Relaxed structures: Hf2NbMoC4

Films of Hf2NbMoC4 with (11-20) faces were cut to different thicknesses. Each has the bulk's composition, and bare surfaces. The in-plane lattice was held at the bulk's, and all atoms relaxed.

Hf2NbMoC4 (R3m), relaxed in r2SCAN:
{"group": "R3m", "cell": {"a": 3.21, "c": 31.143}, "sites": [["C", "3a", 0, 0, 0.0037], ["C", "3a", 0, 0, 0.2506], ["C", "3a", 0, 0, 0.4971], ["C", "3a", 0, 0, 0.7486], ["Hf", "3a", 0, 0, 0.6274], ["Hf", "3a", 0, 0, 0.874], ["Mo", "3a", 0, 0, 0.377], ["Nb", "3a", 0, 0, 0.1215]]}

Hf2NbMoC4 (R3m), relaxed in PBEsol:
{"group": "R3m", "cell": {"a": 3.186, "c": 30.968}, "sites": [["C", "3a", 0, 0, 0.2516], ["C", "3a", 0, 0, 0.503], ["C", "3a", 0, 0, 0.7493], ["C", "3a", 0, 0, 0.996], ["Hf", "3a", 0, 0, 0.126], ["Hf", "3a", 0, 0, 0.3726], ["Mo", "3a", 0, 0, 0.6232], ["Nb", "3a", 0, 0, 0.8782]]}

The (11-20) surface of Hf2NbMoC4 (R3m), 4.8 Å film, relaxed in r2SCAN:
24
Lattice="10.545 -0.0037 0 -0.9753 5.474 0 0 0 16.1857" pbc="T T F"
C -0.398 2.971 6.432
Hf 9.188 0.655 6.541
C 2.282 1.408 6.546
C 7.206 4.123 6.473
C 4.184 5.389 6.51
Hf 6.183 2.062 6.552
Nb 3.328 3.417 6.68
Mo 0.433 4.697 6.79
C 0.015 0.057 8.093
Nb 3.865 0.614 8.093
C 7.691 1.368 8.093
Mo 1.119 1.956 8.093
C 4.772 2.688 8.093
Hf 8.603 3.429 8.093
C 1.903 4.045 8.093
Hf 5.75 4.784 8.093
Mo 0.433 4.697 9.396
Nb 3.328 3.417 9.506
Hf 9.188 0.655 9.645
C 2.282 1.408 9.64
Hf 6.183 2.062 9.633
C 7.206 4.123 9.713
C 4.184 5.389 9.675
C -0.398 2.971 9.754

The (11-20) surface of Hf2NbMoC4 (R3m), 4.8 Å film, relaxed in PBEsol:
24
Lattice="10.4854 0 0 -0.9679 5.4322 0 0 0 16.1857" pbc="T T F"
C 2.282 1.355 6.535
C -0.378 2.927 6.474
C 7.159 4.094 6.478
C 4.161 5.332 6.517
Hf 9.142 0.69 6.551
Hf 6.151 2.043 6.558
Nb 3.295 3.359 6.682
Mo 0.456 4.713 6.797
C 0.019 0.067 8.093
Nb 3.837 0.608 8.093
C 7.644 1.367 8.093
Mo 1.054 1.983 8.093
C 4.738 2.66 8.093
Hf 8.562 3.427 8.093
C 1.893 4.02 8.093
Hf 5.714 4.744 8.093
Mo 0.456 4.713 9.389
Nb 3.295 3.359 9.504
Hf 9.142 0.69 9.634
Hf 6.151 2.043 9.628
C 2.282 1.355 9.651
C -0.378 2.927 9.712
C 7.159 4.094 9.708
C 4.161 5.332 9.668

The (11-20) surface of Hf2NbMoC4 (R3m), 6.4 Å film, relaxed in r2SCAN:
32
Lattice="10.545 -0.0037 0 -0.9753 5.474 0 0 0 17.7785" pbc="T T F"
Hf 9.124 0.638 6.524
C 2.333 1.296 6.548
Hf 6.21 2.084 6.537
C 7.204 4.111 6.502
C 4.158 5.352 6.536
C -0.273 2.908 6.551
Nb 3.276 3.411 6.717
Mo 0.509 4.82 6.92
C 7.671 1.372 7.943
Mo 0.937 2.039 7.882
Nb 3.822 0.671 7.974
C 4.759 2.703 8.007
Hf 8.642 3.452 8.029
Hf 5.718 4.775 8.002
C 0.001 0.076 8.053
C 1.922 4.057 8.117
Hf 9.129 0.715 9.75
C 2.41 1.32 9.662
C -0.486 2.813 9.725
Hf 6.205 2.038 9.776
Nb 3.334 3.408 9.804
C 7.183 4.109 9.835
C 4.271 5.44 9.771
Mo 0.449 4.776 9.896
Mo 0.997 2.083 10.859
Nb 3.764 0.674 11.061
C 0.215 0.171 11.227
C 4.646 2.615 11.242
C 1.845 4.033 11.23
Hf 5.723 4.821 11.241
C 7.691 1.374 11.277
Hf 8.636 3.375 11.254

The (11-20) surface of Hf2NbMoC4 (R3m), 6.4 Å film, relaxed in PBEsol:
32
Lattice="10.4854 0 0 -0.9679 5.4322 0 0 0 17.7785" pbc="T T F"
Hf 9.09 0.649 6.544
C 7.164 4.084 6.5
C 4.132 5.313 6.537
C 2.314 1.282 6.56
Hf 6.167 2.064 6.551
C -0.269 2.891 6.56
Nb 3.255 3.385 6.728
Mo 0.506 4.778 6.919
Mo 0.941 2.03 7.938
Nb 3.805 0.662 8.004
C 7.628 1.364 7.964
C 4.728 2.683 8.031
Hf 8.588 3.428 8.038
Hf 5.689 4.74 8.017
C 0.01 0.069 8.077
C 1.907 4.036 8.137
C 2.391 1.319 9.642
Hf 9.072 0.712 9.741
C -0.474 2.785 9.701
C 4.244 5.399 9.747
Hf 6.172 2.023 9.761
Nb 3.321 3.378 9.775
C 7.144 4.08 9.814
Mo 0.457 4.746 9.841
Mo 0.99 2.062 10.86
Nb 3.739 0.669 11.051
C 0.215 0.175 11.218
C 4.616 2.597 11.242
Hf 8.606 3.365 11.234
C 1.83 3.998 11.218
Hf 5.683 4.78 11.228
C 7.648 1.368 11.278

The (11-20) surface of Hf2NbMoC4 (R3m), 8.0 Å film, relaxed in r2SCAN:
40
Lattice="10.545 -0.0037 0 -0.9753 5.474 0 0 0 19.3714" pbc="T T F"
Hf 9.139 0.625 6.492
C 2.338 1.351 6.509
Hf 6.164 2.062 6.523
C -0.351 2.756 6.525
C 7.205 4.081 6.465
C 4.157 5.373 6.504
Nb 3.27 3.383 6.713
Mo 0.538 5.039 6.836
C 7.679 1.361 7.943
Mo 0.821 2.221 7.884
C 4.742 2.681 8.044
Hf 8.599 3.442 8.022
Hf 5.734 4.771 8.026
C 0.062 0.092 8.052
Nb 3.852 0.609 8.065
C 1.896 4.074 8.086
Hf 9.192 0.722 9.686
C 2.45 1.299 9.686
Hf 6.193 2.024 9.686
C -0.408 2.774 9.686
Nb 3.314 3.271 9.686
C 7.207 4.093 9.686
Mo 0.615 4.7 9.686
C 4.288 5.427 9.686
C 0.062 0.092 11.319
Nb 3.852 0.609 11.307
C 4.742 2.681 11.327
Hf 8.599 3.442 11.349
C 1.896 4.074 11.286
Hf 5.734 4.771 11.345
C 7.679 1.361 11.428
Mo 0.821 2.221 11.487
Mo 0.538 5.039 12.536
Nb 3.27 3.383 12.658
Hf 6.164 2.062 12.848
C -0.351 2.756 12.847
Hf 9.139 0.625 12.879
C 2.338 1.351 12.863
C 7.205 4.081 12.906
C 4.157 5.373 12.867

The (11-20) surface of Hf2NbMoC4 (R3m), 8.0 Å film, relaxed in PBEsol:
40
Lattice="10.4854 0 0 -0.9679 5.4322 0 0 0 19.3714" pbc="T T F"
Hf 9.103 0.651 6.526
C 2.319 1.305 6.534
Hf 6.141 2.041 6.536
C -0.303 2.824 6.542
C 7.166 4.069 6.476
C 4.13 5.33 6.524
Nb 3.245 3.339 6.734
Mo 0.52 4.912 6.871
C 7.636 1.358 7.965
Mo 0.848 2.16 7.952
Hf 8.563 3.427 8.041
Hf 5.706 4.73 8.031
C 0.052 0.085 8.084
Nb 3.842 0.599 8.07
C 4.711 2.659 8.057
C 1.886 4.051 8.118
Hf 9.114 0.722 9.686
C 2.377 1.302 9.686
Hf 6.162 2.012 9.686
C -0.408 2.751 9.686
Nb 3.283 3.278 9.686
C 7.158 4.071 9.686
Mo 0.585 4.754 9.686
C 4.255 5.391 9.686
C 0.052 0.085 11.288
Nb 3.842 0.599 11.302
C 4.711 2.659 11.315
Hf 8.563 3.427 11.331
C 1.886 4.051 11.253
Hf 5.706 4.73 11.34
C 7.636 1.358 11.406
Mo 0.848 2.16 11.42
Mo 0.52 4.912 12.501
Nb 3.245 3.339 12.638
Hf 9.103 0.651 12.845
C 2.319 1.305 12.838
Hf 6.141 2.041 12.836
C -0.303 2.824 12.829
C 4.13 5.33 12.848
C 7.166 4.069 12.895
